Relaxed structures from a DFT study of interstitial N in ZrO2 (Pca21)

They can include metastable forms and reference structures, such as a clean host or a free molecule. Learned potentials proposed many of the starting structures, and made any amorphous part.

A periodic cell (NO128Zr64, charge +3), relaxed in r2SCAN:
193
Lattice="0 10.1442 10.1948 0 10.1442 -10.1948 -10.5722 10.1442 0" pbc="T T T"
O -1.213 10.311 -8.906
O -3.833 15.007 -8.93
O -6.485 15.38 -8.933
O -9.143 20.064 -8.902
O -1.888 12.989 -8.396
O -7.217 18.042 -8.375
Zr -5.437 14.027 -7.654
Zr -8.083 16.364 -7.653
Zr -0.174 8.904 -7.635
Zr -2.804 11.323 -7.638
O -1.422 10.32 -6.365
O -4.05 15.025 -6.38
O -6.701 15.39 -6.384
O -9.354 20.082 -6.363
O -6.733 20.431 -6.323
O -8.656 22.49 -5.884
O -0.714 7.943 -5.821
O -3.35 12.331 -5.823
O -5.984 13.04 -5.798
O -0.718 13.021 -5.828
O -8.631 17.383 -5.804
O -3.353 17.422 -5.841
O -6.007 18.079 -5.793
Zr -2.488 8.959 -5.092
Zr -5.109 11.337 -5.113
Zr -7.766 14.03 -5.108
Zr -2.472 14.026 -5.109
Zr -10.409 16.383 -5.117
Zr -5.102 16.398 -5.128
Zr -7.775 19.078 -5.063
Zr -10.423 21.478 -5.093
O -6.513 15.426 -3.863
O -1.212 5.27 -3.82
O -3.868 9.974 -3.815
O -6.506 10.339 -3.839
O -1.228 10.35 -3.824
O -9.151 15.029 -3.826
O -3.872 15.027 -3.837
O -1.226 15.4 -3.816
O -9.147 20.122 -3.824
O -3.849 20.105 -3.816
O -6.483 20.472 -3.809
O -9.144 25.176 -3.815
O -1.93 7.968 -3.263
O -4.588 12.352 -3.25
O -1.937 13.031 -3.269
O -9.852 17.436 -3.287
O -4.569 17.399 -3.27
O -1.913 18.107 -3.255
O -9.854 22.491 -3.293
O -7.189 23.146 -3.335
O -7.183 13.053 -3.207
O -7.213 18.133 -3.237
Zr -5.409 14.106 -2.655
Zr -0.162 3.884 -2.578
Zr -2.789 6.25 -2.553
Zr -5.431 8.941 -2.565
Zr -0.163 8.999 -2.575
Zr -8.023 11.271 -2.642
Zr -2.785 16.406 -2.564
Zr -8.115 16.459 -2.624
Zr -8.071 21.475 -2.552
Zr -2.805 11.339 -2.545
Zr -0.153 14.032 -2.543
Zr -5.416 19.12 -2.545
O -6.632 15.531 -1.353
O -1.41 5.241 -1.266
O -4.019 9.893 -1.27
O -6.655 10.324 -1.291
O -1.404 10.347 -1.275
O -4.074 14.994 -1.276
O -9.371 15.083 -1.297
O -1.425 15.41 -1.267
O -9.333 20.079 -1.273
O -4.048 20.112 -1.27
O -6.697 20.487 -1.271
O -9.35 25.184 -1.27
O -0.555 2.879 -0.709
O -3.32 7.236 -0.714
O -5.972 7.947 -0.728
O -0.682 7.977 -0.745
O -3.406 12.316 -0.713
O -0.722 13.02 -0.722
O -8.581 17.327 -0.655
O -3.322 17.4 -0.736
O -5.955 18.146 -0.683
O -0.679 18.13 -0.698
O -8.642 22.483 -0.744
O -3.31 22.482 -0.73
O -5.985 23.165 -0.745
O -8.644 27.583 -0.744
O -8.197 12.442 -0.575
O -6.034 13.175 -0.48
Zr -7.835 14.541 -0.051
Zr -2.456 3.882 -0.001
Zr -5.106 6.234 -0.013
Zr -7.723 8.925 0.011
Zr -2.451 8.944 -0.015
Zr -2.472 14.019 -0.009
Zr -10.467 16.464 0.029
Zr -5.059 16.456 -0.015
Zr -7.753 19.115 -0.002
Zr -2.477 19.112 -0.008
Zr -10.395 21.464 -0.003
Zr -5.115 21.48 -0.004
Zr -7.757 24.174 -0.011
Zr -10.409 26.538 -0.003
Zr -5.035 11.172 0.057
Zr -10.463 11.291 0.082
N -6.985 12.31 0.152
O -1.199 5.242 1.29
O -3.844 9.938 1.284
O -1.218 10.336 1.283
O -3.85 15.037 1.274
O -9.158 15.102 1.331
O -1.214 15.395 1.273
O -6.516 15.451 1.276
O -9.137 20.11 1.277
O -3.845 20.101 1.28
O -6.494 20.483 1.27
O -9.142 25.161 1.268
O -6.471 10.215 1.36
O -7.253 12.913 1.419
O -4.566 7.228 1.826
O -1.91 7.934 1.794
O -9.816 12.323 1.832
O -4.604 12.327 1.822
O -1.947 13.029 1.833
O -9.866 17.441 1.843
O -4.561 17.407 1.822
O -1.931 18.093 1.818
O -9.859 22.473 1.833
O -4.564 22.472 1.829
O -7.212 23.165 1.825
O -9.868 27.517 1.842
O -7.222 18.135 1.855
Zr -2.786 6.245 2.536
Zr -0.156 14.023 2.537
Zr -2.782 16.404 2.547
Zr -5.433 19.119 2.534
Zr -8.08 21.473 2.545
Zr -0.154 3.872 2.569
Zr -5.432 8.888 2.6
Zr -0.165 8.988 2.556
Zr -8.133 11.188 2.627
Zr -2.796 11.336 2.567
Zr -5.36 14.074 2.551
Zr -8.096 16.486 2.623
O -1.42 5.25 3.83
O -4.077 9.968 3.836
O -1.426 10.343 3.846
O -9.359 15.037 3.846
O -4.065 15.022 3.817
O -6.704 15.372 3.801
O -1.419 15.393 3.827
O -9.348 20.105 3.834
O -4.062 20.096 3.832
O -6.688 20.482 3.819
O -9.347 25.147 3.825
O -6.062 12.962 4.202
O -0.709 7.957 4.374
O -3.369 12.358 4.364
O -0.693 13.02 4.392
O -8.64 17.407 4.411
O -3.345 17.398 4.373
O -6 18.084 4.357
O -8.612 22.455 4.414
Zr -2.469 8.959 5.108
Zr -5.132 11.331 5.089
Zr -7.775 14.037 5.091
Zr -2.464 14.027 5.102
Zr -10.428 16.404 5.114
Zr -5.118 16.408 5.098
Zr -7.747 19.112 5.076
Zr -10.398 21.472 5.112
O -1.192 10.333 6.399
O -3.848 15.028 6.363
O -6.499 15.393 6.353
O -9.131 20.075 6.376
O -4.553 12.349 6.89
O -1.895 13.022 6.927
O -9.869 17.41 6.94
O -4.562 17.396 6.915
O -7.202 18.104 6.912
O -9.787 22.477 6.982
Zr -2.793 11.324 7.639
Zr -5.435 14.036 7.634
Zr -8.088 16.404 7.635
Zr -0.135 8.973 7.677
O -1.419 10.341 8.946
O -4.054 15.02 8.912
O -6.707 15.403 8.909
O -9.311 20.256 8.942

A periodic cell (NO128Zr64, charge -2, atomic moments summing to 0.8 μB), relaxed in r2SCAN:
193
Lattice="0 10.1442 10.1948 0 10.1442 -10.1948 -10.5722 10.1442 0" pbc="T T T"
O -1.241 10.342 -8.938
O -3.887 15.036 -8.914
O -6.511 15.406 -8.93
O -9.241 19.914 -8.848
O -7.223 18.084 -8.371
O -1.999 13.071 -8.294
Zr -2.804 11.319 -7.657
Zr -5.453 14.036 -7.673
Zr -8.101 16.414 -7.651
Zr -0.189 8.946 -7.638
O -1.429 10.326 -6.367
O -4.074 15.027 -6.368
O -6.715 15.399 -6.379
O -9.35 20.092 -6.346
O -5.983 13.019 -5.878
O -0.711 7.942 -5.788
O -3.338 12.327 -5.804
O -8.629 17.401 -5.814
O -3.36 17.41 -5.834
O -5.999 18.103 -5.806
O -0.708 13.07 -5.724
O -8.61 22.454 -5.729
Zr -2.478 8.959 -5.094
Zr -5.129 11.34 -5.111
Zr -7.772 14.018 -5.124
Zr -2.493 14.032 -5.083
Zr -10.405 16.381 -5.069
Zr -5.132 16.394 -5.102
Zr -7.777 19.114 -5.105
Zr -10.398 21.483 -5.109
O -6.492 10.3 -3.876
O -1.165 5.222 -3.791
O -3.856 9.956 -3.822
O -1.218 10.34 -3.824
O -9.095 15.015 -3.792
O -3.864 15.041 -3.814
O -6.495 15.399 -3.833
O -1.216 15.417 -3.81
O -9.15 20.109 -3.816
O -3.865 20.094 -3.828
O -6.507 20.486 -3.823
O -9.134 25.183 -3.809
O -7.138 12.96 -3.407
O -1.935 7.948 -3.267
O -4.563 12.335 -3.277
O -9.853 17.427 -3.286
O -4.58 17.41 -3.279
O -7.225 18.112 -3.262
O -1.939 18.102 -3.282
O -1.951 13.052 -3.233
O -9.882 22.474 -3.242
O -7.235 23.19 -3.24
Zr -5.446 8.96 -2.576
Zr -0.158 8.965 -2.567
Zr -8.116 11.331 -2.644
Zr -2.808 11.334 -2.555
Zr -5.464 14.04 -2.558
Zr -0.16 14.046 -2.552
Zr -5.459 19.102 -2.56
Zr -8.097 21.481 -2.558
Zr -2.775 6.23 -2.541
Zr -8.085 16.394 -2.515
Zr -2.805 16.412 -2.543
Zr -0.044 3.774 -2.441
O -6.671 10.341 -1.359
O -8.933 12.778 -1.382
O -4.064 9.95 -1.276
O -1.426 10.339 -1.279
O -4.065 15.026 -1.275
O -9.427 15.195 -1.275
O -6.717 15.373 -1.284
O -1.426 15.414 -1.268
O -9.359 20.111 -1.282
O -4.076 20.096 -1.276
O -6.713 20.481 -1.279
O -9.361 25.196 -1.262
O -1.461 5.223 -1.245
O -3.352 7.26 -0.721
O -6.012 7.972 -0.741
O -0.719 7.961 -0.74
O -3.353 12.32 -0.71
O -5.966 13.041 -0.73
O -0.707 13.037 -0.723
O -8.643 17.447 -0.7
O -3.359 17.406 -0.725
O -5.994 18.089 -0.729
O -0.716 18.101 -0.736
O -8.638 22.48 -0.722
O -3.353 22.468 -0.723
O -5.991 23.175 -0.728
O -8.648 27.603 -0.71
O -0.731 2.885 -0.578
Zr -2.511 3.882 0.018
Zr -5.145 6.281 -0.017
Zr -2.489 8.97 -0.018
Zr -7.777 9.081 -0.008
Zr -5.147 11.319 -0.019
Zr -2.484 14.035 -0.016
Zr -10.447 16.413 0.011
Zr -5.148 16.373 -0.013
Zr -7.763 19.108 -0.008
Zr -2.477 19.123 -0.022
Zr -10.417 21.473 -0.019
Zr -5.124 21.472 -0.015
Zr -7.769 24.183 -0.014
Zr -10.405 26.568 0.009
Zr -10.29 11.371 0.094
Zr -7.787 13.858 0.1
N -8.202 11.808 0.306
O -1.252 5.274 1.298
O -3.845 9.965 1.273
O -6.446 10.262 1.289
O -1.214 10.325 1.26
O -9.199 14.955 1.286
O -3.861 15.023 1.277
O -6.512 15.381 1.276
O -1.229 15.398 1.274
O -9.155 20.09 1.254
O -3.869 20.09 1.271
O -6.496 20.463 1.264
O -9.143 25.157 1.277
O -4.576 7.262 1.815
O -1.933 7.944 1.807
O -4.616 12.329 1.837
O -1.948 13.022 1.798
O -9.859 17.378 1.844
O -4.589 17.383 1.828
O -7.224 18.085 1.836
O -1.947 18.095 1.814
O -9.875 22.471 1.805
O -4.582 22.471 1.811
O -7.214 23.163 1.789
O -9.913 27.479 1.878
O -10.033 12.221 2.109
O -7.25 13.157 2.141
Zr -2.814 6.248 2.538
Zr -0.168 8.942 2.521
Zr -8.134 11.337 2.531
Zr -2.815 11.337 2.534
Zr -0.165 14.036 2.531
Zr -8.09 16.357 2.525
Zr -2.803 16.393 2.544
Zr -5.44 19.093 2.536
Zr -8.084 21.466 2.507
Zr -0.204 3.896 2.589
Zr -5.442 8.942 2.562
Zr -5.422 14.049 2.592
O -1.433 5.268 3.843
O -4.068 9.962 3.825
O -6.712 10.349 3.82
O -1.439 10.302 3.784
O -9.349 15.023 3.838
O -4.04 15.039 3.849
O -6.687 15.447 3.843
O -1.423 15.399 3.837
O -9.341 20.069 3.78
O -4.073 20.109 3.82
O -6.712 20.471 3.794
O -9.368 25.156 3.842
O -0.738 12.995 4.299
O -8.629 22.472 4.284
O -0.705 7.95 4.365
O -3.337 12.33 4.382
O -8.628 17.387 4.368
O -3.349 17.419 4.362
O -5.971 18.107 4.378
O -5.932 13.082 4.484
Zr -10.416 21.448 4.999
Zr -2.486 8.958 5.081
Zr -5.122 11.331 5.097
Zr -7.75 14.038 5.092
Zr -2.437 14.023 5.128
Zr -10.4 16.404 5.102
Zr -5.109 16.404 5.109
Zr -7.754 19.089 5.055
O -1.216 10.325 6.331
O -9.149 20.083 6.329
O -3.832 15.019 6.387
O -6.491 15.41 6.387
O -9.872 22.483 6.67
O -4.574 12.326 6.939
O -9.868 17.415 6.924
O -4.565 17.392 6.928
O -7.216 18.091 6.897
O -1.897 13.008 6.969
Zr -0.168 8.985 7.631
Zr -2.797 11.316 7.637
Zr -5.446 14.031 7.636
Zr -8.094 16.427 7.662
O -1.432 10.316 8.887
O -4.091 15.036 8.927
O -6.721 15.413 8.925
O -9.352 20.147 8.883

A periodic cell (NO128Zr64, atomic moments summing to 0.7 μB), relaxed in r2SCAN:
193
Lattice="0 10.1442 10.1948 0 10.1442 -10.1948 -10.5722 10.1442 0" pbc="T T T"
O -1.286 10.292 -8.876
O -3.865 15.044 -8.928
O -6.508 15.425 -8.926
O -9.217 20.036 -8.914
O -1.953 13.025 -8.376
O -7.236 18.124 -8.394
Zr -5.454 14.049 -7.674
Zr -8.089 16.418 -7.656
Zr -0.165 8.934 -7.62
Zr -2.83 11.331 -7.639
O -1.432 10.333 -6.357
O -4.08 15.037 -6.375
O -6.714 15.413 -6.377
O -9.343 20.096 -6.366
O -5.989 13.027 -5.883
O -0.709 7.951 -5.802
O -3.355 12.337 -5.815
O -0.721 13.058 -5.766
O -8.635 17.411 -5.823
O -3.356 17.403 -5.815
O -6.002 18.113 -5.84
O -8.613 22.462 -5.766
Zr -2.486 8.967 -5.093
Zr -5.13 11.356 -5.113
Zr -7.758 14.023 -5.126
Zr -2.496 14.041 -5.092
Zr -10.4 16.392 -5.096
Zr -5.142 16.409 -5.109
Zr -7.769 19.123 -5.116
Zr -10.408 21.481 -5.117
O -6.495 10.288 -3.878
O -1.186 5.244 -3.806
O -3.861 9.965 -3.821
O -1.217 10.342 -3.819
O -9.123 15.017 -3.807
O -3.884 15.029 -3.822
O -6.512 15.392 -3.827
O -1.232 15.408 -3.819
O -9.152 20.107 -3.827
O -3.868 20.102 -3.825
O -6.509 20.486 -3.834
O -9.146 25.178 -3.814
O -7.145 12.954 -3.403
O -1.938 7.955 -3.27
O -4.575 12.333 -3.262
O -1.951 13.048 -3.251
O -9.86 17.413 -3.279
O -4.583 17.41 -3.277
O -7.221 18.107 -3.277
O -1.938 18.102 -3.273
O -9.88 22.48 -3.265
O -7.23 23.192 -3.247
Zr -8.069 11.24 -2.768
Zr -5.441 8.954 -2.557
Zr -0.16 8.969 -2.562
Zr -2.802 11.336 -2.552
Zr -2.808 16.39 -2.571
Zr -5.459 19.113 -2.561
Zr -8.102 21.484 -2.563
Zr -0.11 3.864 -2.543
Zr -2.789 6.246 -2.543
Zr -5.461 14.034 -2.55
Zr -0.161 14.04 -2.549
Zr -8.096 16.414 -2.547
O -1.43 5.236 -1.265
O -4.077 9.965 -1.279
O -1.428 10.335 -1.274
O -6.74 10.389 -1.322
O -8.482 12.688 -1.26
O -4.047 15.024 -1.281
O -9.37 15.104 -1.251
O -1.42 15.429 -1.271
O -6.667 15.458 -1.29
O -9.361 20.114 -1.283
O -4.083 20.107 -1.274
O -6.718 20.493 -1.286
O -9.357 25.197 -1.267
O -0.642 2.863 -0.701
O -3.358 7.272 -0.73
O -6.006 7.994 -0.727
O -0.719 7.959 -0.733
O -3.342 12.329 -0.711
O -0.707 13.044 -0.724
O -8.632 17.429 -0.711
O -3.347 17.402 -0.747
O -5.982 18.127 -0.709
O -0.703 18.134 -0.703
O -8.642 22.491 -0.73
O -3.331 22.48 -0.723
O -5.987 23.192 -0.722
O -8.661 27.607 -0.743
O -5.959 13.087 -0.645
Zr -2.482 3.894 0.002
Zr -5.135 6.279 -0.011
Zr -7.79 9.014 -0.029
Zr -2.493 8.975 -0.01
Zr -5.124 11.349 -0.015
N -8.626 12.279 0.007
Zr -2.48 14.043 -0.009
Zr -10.426 16.417 0.006
Zr -5.099 16.418 -0.024
Zr -7.771 19.123 -0.012
Zr -2.521 19.089 0.005
Zr -10.415 21.48 -0.014
Zr -5.128 21.486 -0.014
Zr -7.771 24.191 -0.012
Zr -10.416 26.558 -0.001
Zr -10.547 11.244 0.071
Zr -7.687 14.171 0.114
O -1.228 5.261 1.283
O -3.883 9.967 1.268
O -1.231 10.341 1.269
O -6.543 10.374 1.252
O -9.163 15.042 1.319
O -3.862 15.036 1.281
O -1.22 15.404 1.275
O -6.482 15.462 1.304
O -9.157 20.113 1.254
O -3.882 20.107 1.277
O -6.508 20.491 1.259
O -9.143 25.185 1.272
O -4.588 7.277 1.822
O -1.945 7.957 1.81
O -4.594 12.328 1.848
O -1.945 13.034 1.82
O -9.867 17.416 1.834
O -4.563 17.425 1.803
O -7.238 18.126 1.848
O -1.936 18.079 1.822
O -9.871 22.485 1.814
O -4.582 22.487 1.815
O -7.228 23.186 1.805
O -9.884 27.521 1.851
O -9.999 12.234 2.039
O -7.222 13.137 2.035
Zr -2.816 6.263 2.542
Zr -5.47 8.983 2.528
Zr -0.174 8.966 2.529
Zr -2.813 11.336 2.539
Zr -8.131 11.363 2.53
Zr -0.162 14.041 2.536
Zr -5.447 19.116 2.525
Zr -8.091 21.48 2.522
Zr -0.182 3.89 2.579
Zr -5.421 14.034 2.593
Zr -8.098 16.422 2.58
Zr -2.804 16.397 2.553
O -1.439 5.261 3.828
O -4.076 9.959 3.818
O -1.438 10.323 3.816
O -6.719 10.361 3.802
O -9.363 15.028 3.848
O -4.05 15.04 3.847
O -6.7 15.432 3.846
O -1.42 15.408 3.835
O -9.353 20.093 3.783
O -4.083 20.116 3.828
O -6.71 20.48 3.798
O -9.353 25.169 3.827
O -0.717 13.021 4.342
O -8.632 22.458 4.349
O -0.714 7.954 4.366
O -3.338 12.334 4.381
O -8.65 17.391 4.384
O -3.356 17.421 4.372
O -5.99 18.091 4.353
O -5.942 13.073 4.462
Zr -7.751 19.08 5.031
Zr -10.429 21.466 5.042
Zr -2.49 8.959 5.09
Zr -5.122 11.331 5.093
Zr -7.756 14.037 5.095
Zr -2.461 14.031 5.109
Zr -10.429 16.4 5.104
Zr -5.118 16.402 5.102
O -9.176 20.033 6.301
O -1.221 10.335 6.374
O -3.845 15.034 6.384
O -6.5 15.417 6.386
O -9.854 22.471 6.808
O -4.574 12.335 6.939
O -1.912 13.026 6.941
O -9.887 17.398 6.936
O -4.576 17.409 6.928
O -7.228 18.107 6.906
Zr -0.173 8.961 7.641
Zr -2.813 11.332 7.632
Zr -5.448 14.043 7.641
Zr -8.097 16.415 7.639
O -1.466 10.31 8.933
O -4.076 15.042 8.927
O -6.717 15.43 8.926
O -9.366 20.231 8.877

A periodic cell (NO128Zr64, charge +2, atomic moments summing to 0.8 μB), relaxed in r2SCAN:
193
Lattice="0 10.1442 10.1948 0 10.1442 -10.1948 -10.5722 10.1442 0" pbc="T T T"
O -1.266 10.276 -9.001
O -3.839 14.982 -8.926
O -6.487 15.41 -8.91
O -1.552 12.82 -8.353
O -7.24 18.132 -8.348
Zr -0.158 8.97 -7.672
Zr -2.891 11.158 -7.631
Zr -5.433 14.033 -7.649
Zr -8.08 16.401 -7.646
O -1.397 10.359 -6.392
O -4.053 15.032 -6.367
O -6.699 15.397 -6.373
O -9.318 20.072 -6.382
O -3.32 12.328 -5.863
O -3.37 17.429 -5.855
O -0.695 7.968 -5.839
O -5.973 13.031 -5.822
O -8.628 17.386 -5.81
O -5.999 18.088 -5.82
O -8.56 22.439 -5.708
O -0.684 13.2 -5.621
Zr -2.453 8.952 -5.093
Zr -5.118 11.338 -5.093
Zr -7.766 14.038 -5.108
Zr -10.409 16.404 -5.108
Zr -5.125 16.399 -5.096
Zr -7.775 19.081 -5.084
Zr -10.392 21.517 -5.117
Zr -2.507 14.018 -5.036
O -1.221 5.273 -3.831
O -3.856 9.96 -3.833
O -6.498 10.343 -3.814
O -1.209 10.355 -3.84
O -9.15 15.021 -3.816
O -3.879 15.04 -3.802
O -6.512 15.406 -3.815
O -1.225 15.425 -3.791
O -9.161 20.109 -3.835
O -3.86 20.104 -3.827
O -6.504 20.472 -3.822
O -9.125 25.185 -3.774
O -1.921 7.972 -3.282
O -4.578 12.345 -3.29
O -7.231 13.024 -3.275
O -9.864 17.409 -3.272
O -4.575 17.413 -3.278
O -7.234 18.099 -3.251
O -1.932 18.077 -3.309
O -1.974 13.053 -3.207
O -9.869 22.471 -3.246
O -7.201 23.183 -3.238
Zr -0.167 3.886 -2.587
Zr -2.8 6.276 -2.582
Zr -5.448 8.959 -2.551
Zr -0.148 8.981 -2.568
Zr -8.076 11.319 -2.575
Zr -5.447 19.103 -2.554
Zr -8.092 21.471 -2.565
Zr -2.805 11.32 -2.546
Zr -5.465 14.033 -2.544
Zr -0.158 14.036 -2.546
Zr -8.104 16.395 -2.544
Zr -2.811 16.387 -2.544
O -1.419 5.268 -1.286
O -4.067 9.951 -1.277
O -6.72 10.333 -1.257
O -1.418 10.324 -1.286
O -4.085 15.011 -1.267
O -6.731 15.391 -1.265
O -1.427 15.4 -1.26
O -9.34 20.097 -1.283
O -4.065 20.104 -1.279
O -6.701 20.483 -1.278
O -9.347 25.166 -1.252
O -9.377 15.014 -1.245
O -0.806 2.826 -0.859
O -0.717 18.088 -0.753
O -3.347 7.252 -0.724
O -0.702 7.949 -0.724
O -6.004 7.954 -0.718
O -8.72 12.316 -0.715
O -3.367 12.322 -0.711
O -6.043 13.01 -0.716
O -0.704 13.024 -0.713
O -8.648 17.389 -0.692
O -3.37 17.372 -0.719
O -5.998 18.094 -0.719
O -8.617 22.467 -0.716
O -3.347 22.478 -0.736
O -5.97 23.176 -0.713
O -8.61 27.53 -0.688
Zr -10.484 11.202 -0.279
Zr -2.504 3.933 -0.111
Zr -5.127 6.256 -0.02
Zr -7.775 8.964 0.013
Zr -2.473 8.962 -0.013
Zr -5.126 11.321 -0.005
Zr -7.798 14.014 -0.008
Zr -2.48 14.026 -0.005
Zr -10.415 16.409 0.004
Zr -5.146 16.375 0
Zr -7.766 19.116 -0.029
Zr -2.499 19.055 -0.029
Zr -10.402 21.475 -0.01
Zr -5.123 21.467 -0.02
Zr -7.76 24.166 0.009
Zr -10.405 26.541 -0.009
O -9.189 10.142 1.231
O -1.274 5.215 1.284
O -3.859 9.945 1.274
O -6.494 10.32 1.298
O -1.213 10.33 1.261
O -9.181 14.982 1.346
O -3.871 15.014 1.275
O -6.536 15.376 1.282
O -1.211 15.408 1.279
O -3.915 20.031 1.264
O -9.151 20.078 1.269
O -6.509 20.485 1.272
O -9.132 25.18 1.292
N -0.265 2.256 1.505
O -4.593 7.242 1.807
O -1.929 7.953 1.825
O -4.616 12.325 1.831
O -7.334 13.001 1.842
O -1.936 13.03 1.827
O -4.604 17.369 1.837
O -7.239 18.104 1.816
O -1.949 18.096 1.827
O -9.842 22.481 1.815
O -4.429 22.506 1.8
O -7.166 23.154 1.823
O -9.845 27.596 1.8
O -9.896 17.344 1.878
Zr -2.851 6.285 2.525
Zr -0.155 8.971 2.539
Zr -2.807 11.334 2.53
Zr -0.154 14.035 2.539
Zr -2.807 16.389 2.539
Zr -5.478 19.072 2.53
Zr -8.088 21.465 2.537
Zr -5.431 8.946 2.551
Zr -7.999 11.264 2.613
O -10.079 12.273 2.581
Zr -5.46 14.028 2.551
Zr -8.061 16.422 2.565
Zr -0.145 4.232 2.769
O -4.065 9.961 3.819
O -6.679 10.308 3.841
O -1.423 10.337 3.793
O -4.074 15.023 3.814
O -6.704 15.402 3.839
O -1.42 15.41 3.817
O -9.347 20.118 3.803
O -4.05 20.076 3.813
O -6.69 20.483 3.823
O -9.35 25.179 3.826
O -1.43 5.368 3.865
O -9.299 15.119 3.933
O -0.684 8.006 4.416
O -3.347 12.328 4.366
O -5.989 13.02 4.367
O -0.697 13.038 4.367
O -8.63 17.448 4.383
O -3.337 17.399 4.388
O -5.991 18.095 4.361
O -8.626 22.483 4.371
Zr -2.493 8.977 5.068
Zr -5.113 11.325 5.092
Zr -7.735 14.034 5.15
Zr -2.482 14.038 5.069
Zr -5.113 16.401 5.088
Zr -7.752 19.125 5.09
Zr -10.41 21.476 5.07
Zr -10.399 16.491 5.202
O -1.234 10.343 6.334
O -9.15 20.105 6.34
O -3.854 15.034 6.366
O -6.481 15.402 6.389
O -4.575 12.331 6.912
O -1.945 13.038 6.875
O -4.57 17.408 6.928
O -7.214 18.101 6.921
O -9.877 22.444 6.942
O -9.835 17.401 6.969
Zr -0.193 8.942 7.569
Zr -2.815 11.35 7.603
Zr -5.435 14.026 7.642
Zr -8.052 16.399 7.68
O -1.448 10.269 8.834
O -9.322 20.002 8.846
O -4.036 15.021 8.91
O -6.684 15.392 8.935

A periodic cell (NO64Zr32, charge +3), relaxed in r2SCAN:
97
Lattice="10.5722 0 0 5.2861 -10.1442 0 5.2861 0 -10.1948" pbc="T T T"
Zr 16.001 -8.996 -10.19
Zr 13.394 -6.28 -10.185
Zr 16.022 -3.907 -10.181
O 14.609 -10.04 -8.905
O 19.928 -9.945 -8.905
O 17.298 -5.312 -8.89
O 12.004 -5.196 -8.947
O 14.68 -4.918 -8.871
O 6.729 -0.254 -8.908
O 12.02 -0.204 -8.859
O 9.516 -4.508 -8.734
O 11.101 -2.837 -8.473
O 11.267 -7.984 -8.378
O 16.571 -8.003 -8.366
O 13.917 -7.294 -8.36
O 8.661 -7.133 -8.394
O 6.053 -2.861 -8.357
O 13.894 -2.232 -8.391
O 8.915 -2.41 -8.161
N 9.944 -3.39 -7.921
Zr 13.012 -8.976 -7.655
Zr 18.389 -8.897 -7.632
Zr 15.664 -6.334 -7.618
Zr 13.123 -3.954 -7.61
Zr 5.094 -1.182 -7.633
Zr 10.448 -6.354 -7.527
Zr 7.526 -4.02 -7.461
Zr 10.491 -0.904 -7.504
O 9.142 -9.979 -6.359
O 14.448 -9.894 -6.363
O 11.749 -5.226 -6.358
O 6.512 -0.216 -6.363
O 6.362 -5.25 -6.307
O 9.035 -4.996 -6.301
O 14.363 -4.917 -6.312
O 11.841 -0.065 -6.302
O 7.195 -7.892 -5.862
O 12.46 -7.946 -5.864
O 12.431 -2.816 -5.939
O 9.848 -7.334 -5.824
O 15.119 -7.263 -5.782
O 4.546 -2.221 -5.84
O 7.171 -2.897 -5.728
O 9.907 -2.061 -5.711
Zr 10.735 -9.015 -5.076
Zr 13.328 -6.294 -5.053
Zr 10.693 -3.852 -5.11
Zr 8.101 -1.186 -5.074
Zr 13.368 -1.204 -5.082
Zr 16.017 -8.904 -5.02
Zr 8.061 -6.295 -5.01
Zr 5.365 -3.875 -4.983
O 9.351 -9.982 -3.803
O 14.626 -9.958 -3.808
O 6.703 -5.259 -3.811
O 11.986 -5.259 -3.805
O 9.372 -4.891 -3.791
O 14.609 -4.923 -3.752
O 6.699 -0.231 -3.802
O 12 -0.19 -3.795
O 6.038 -7.95 -3.255
O 11.308 -7.969 -3.289
O 13.931 -7.307 -3.257
O 11.312 -2.887 -3.289
O 3.378 -2.242 -3.315
O 8.644 -2.199 -3.264
O 8.669 -7.281 -3.242
O 5.978 -2.947 -3.154
Zr 13.052 -9.014 -2.561
Zr 7.832 -3.923 -2.572
Zr 10.418 -1.206 -2.565
Zr 7.792 -8.982 -2.537
Zr 5.109 -6.298 -2.541
Zr 10.431 -6.274 -2.543
Zr 13.042 -3.902 -2.532
Zr 5.127 -1.202 -2.536
O 9.16 -9.979 -1.264
O 14.461 -9.965 -1.268
O 6.572 -5.34 -1.325
O 11.799 -5.279 -1.252
O 1.253 -0.226 -1.27
O 3.879 -4.924 -1.189
O 9.17 -4.898 -1.238
O 6.512 -0.215 -1.239
O 7.232 -7.993 -0.694
O 12.486 -8 -0.735
O 4.564 -7.289 -0.713
O 9.88 -7.294 -0.709
O 1.933 -2.899 -0.708
O 7.24 -2.893 -0.72
O 4.535 -2.22 -0.742
O 9.876 -2.204 -0.72
Zr 5.542 -3.924 -0.243
Zr 13.309 -6.359 -0.053
Zr 2.779 -1.177 -0.074
Zr 5.461 -8.985 -0.02
Zr 8.127 -1.177 -0.003
